Relaxed structures: TiPtO4

In TiPtO4, every Ti atom was replaced by Mn, Ge, Zr or Hf. Each began in the structure of TiPtO4, and the atoms and the lattice relaxed within its symmetry.

MnPtO4 (I41md), spin-polarized, not the ground state, relaxed in PBEsol (our DFT code):
{"group": "I4_1md", "cell": {"a": 6.309, "c": 6.019}, "sites": [["Mn", "4a", 0, 0, 0.2447], ["O", "8b", 0, 0.3048, 0.258], ["O", "8b", 0, 0.31, 0.7357], ["Pt", "4a", 0, 0, 0.7479]]}

HfPtO4 (I41md), relaxed in SG4 (VASP):
{"group": "I4_1md", "cell": {"a": 6.661, "c": 6.307}, "sites": [["Hf", "4a", 0, 0, 0.2473], ["O", "8b", 0, 0.3023, 0.7486], ["O", "8b", 0, 0.3072, 0.2421], ["Pt", "4a", 0, 0, 0.7514]]}

ZrPtO4 (I41md), held on the lattice of TiPtO4, relaxed in r2SCAN (our DFT code):
{"group": "I4_1md", "cell": {"a": 6.497, "c": 6.086}, "sites": [["O", "8b", 0, 0.298, 0.7511], ["O", "8b", 0, 0.3055, 0.2378], ["Pt", "4a", 0, 0, 0.7506], ["Zr", "4a", 0, 0, 0.2518]]}

ZrPtO4 (I41md), held on the lattice of TiPtO4, relaxed in PBEsol (our DFT code):
{"group": "I4_1md", "cell": {"a": 6.487, "c": 6.06}, "sites": [["O", "8b", 0, 0.2971, 0.7506], ["O", "8b", 0, 0.3056, 0.2378], ["Pt", "4a", 0, 0, 0.7503], ["Zr", "4a", 0, 0, 0.2531]]}
